Relaxed structures: Al2O3

Films of Al2O3 with (001) faces were cut to different thicknesses. Each has the bulk's composition, and bare surfaces. The in-plane lattice was held at the bulk's, and all atoms relaxed.

Al2O3 (C2/m), relaxed in PBE (GPAW):
{"group": "C2/m", "cell": {"a": 11.97, "b": 2.95, "c": 5.689, "beta": 104.02}, "sites": [["Al", "4i", 0.0902, 0, 0.7957], ["Al", "4i", 0.1579, 0.5, 0.3171], ["O", "4i", 0.0048, 0.5, 0.7424], ["O", "4i", 0.1605, 0, 0.1093], ["O", "4i", 0.1736, 0, 0.5671]]}

The (001) surface of Al2O3 (C2/m), 5.5 Å film, relaxed in PBE (GPAW):
10
Lattice="2.95 0 0 -1.475 5.9852 0 0 0 17.7584" pbc="T T F"
O 0 1.57 6.729
O 0 4.858 6.964
Al 1.475 5.91 7.281
Al 0 3.066 7.603
O 1.475 3.161 8.635
O 0 0.065 9.123
Al 1.475 0.16 10.156
Al 1.475 3.301 10.478
O 0 4.354 10.794
O 1.475 1.657 11.029

The (001) surface of Al2O3 (C2/m), 11.0 Å film, relaxed in PBE (GPAW):
20
Lattice="2.95 0 0 -1.475 5.9852 0 0 0 23.2599" pbc="T T F"
O 0 1.485 6.638
O 0 4.866 7.128
Al 0 3.006 7.45
Al 1.475 5.941 7.468
O 1.475 2.964 8.462
O 0 0.287 9.318
Al 1.475 3.32 10.177
O 0 4.257 10.383
Al 1.475 0.142 10.488
O 1.475 1.899 11.267
O 1.475 5.933 11.993
Al 0 1.705 12.772
O 0 3.575 12.877
Al 1.475 4.512 13.082
O 1.475 1.56 13.942
O 1.475 4.868 14.798
Al 1.475 1.891 15.792
Al 0 4.826 15.81
O 0 2.966 16.132
O 1.475 0.362 16.622

The (001) surface of Al2O3 (C2/m), 16.5 Å film, relaxed in PBE (GPAW):
30
Lattice="2.95 0 0 -1.475 5.9852 0 0 0 28.7614" pbc="T T F"
O 0 1.48 6.639
O 0 4.865 7.126
Al 0 3.005 7.443
Al 1.475 5.938 7.472
O 1.475 2.967 8.454
O 0 0.27 9.324
Al 1.475 3.336 10.165
O 0 4.241 10.395
Al 1.475 0.111 10.504
O 1.475 1.914 11.249
O 1.475 5.918 11.972
Al 0 1.733 12.66
O 0 3.619 12.967
Al 1.475 4.596 13.23
O 1.475 1.439 13.799
O 1.475 5.014 14.962
Al 1.475 1.857 15.531
O 0 2.833 15.795
Al 0 4.72 16.101
O 1.475 0.534 16.789
O 1.475 4.539 17.512
Al 0 0.356 18.257
O 0 2.212 18.366
Al 1.475 3.116 18.597
O 1.475 0.198 19.438
O 1.475 3.486 20.307
Al 1.475 0.515 21.29
Al 0 3.448 21.318
O 0 1.588 21.635
O 0 4.973 22.122

The (001) surface of Al2O3 (C2/m), 22.0 Å film, relaxed in PBE (GPAW):
40
Lattice="2.95 0 0 -1.475 5.9852 0 0 0 34.2629" pbc="T T F"
O 0 1.473 6.628
O 0 4.858 7.115
Al 0 2.998 7.432
Al 1.475 5.931 7.462
O 1.475 2.961 8.443
O 0 0.262 9.314
Al 1.475 3.332 10.153
O 0 4.234 10.386
Al 1.475 0.104 10.496
O 1.475 1.909 11.237
O 1.475 5.913 11.964
Al 0 1.731 12.645
O 0 3.617 12.961
Al 1.475 4.595 13.229
O 1.475 1.435 13.783
O 1.475 4.997 14.965
Al 1.475 1.866 15.509
O 0 2.815 15.796
Al 0 4.683 16.114
O 1.475 0.55 16.766
O 1.475 4.524 17.497
Al 0 0.39 18.149
O 0 2.258 18.467
Al 1.475 3.208 18.754
O 1.475 0.076 19.297
O 1.475 3.638 20.48
Al 1.475 0.479 21.034
O 0 1.457 21.302
Al 0 3.343 21.618
O 0 5.145 22.299
O 1.475 3.165 23.026
Al 1.475 4.969 23.767
O 0 0.839 23.877
Al 1.475 1.742 24.11
O 0 4.811 24.949
O 1.475 2.112 25.82
Al 0 2.075 26.831
Al 0 5.127 26.801
O 0 0.215 27.148
O 0 3.6 27.634
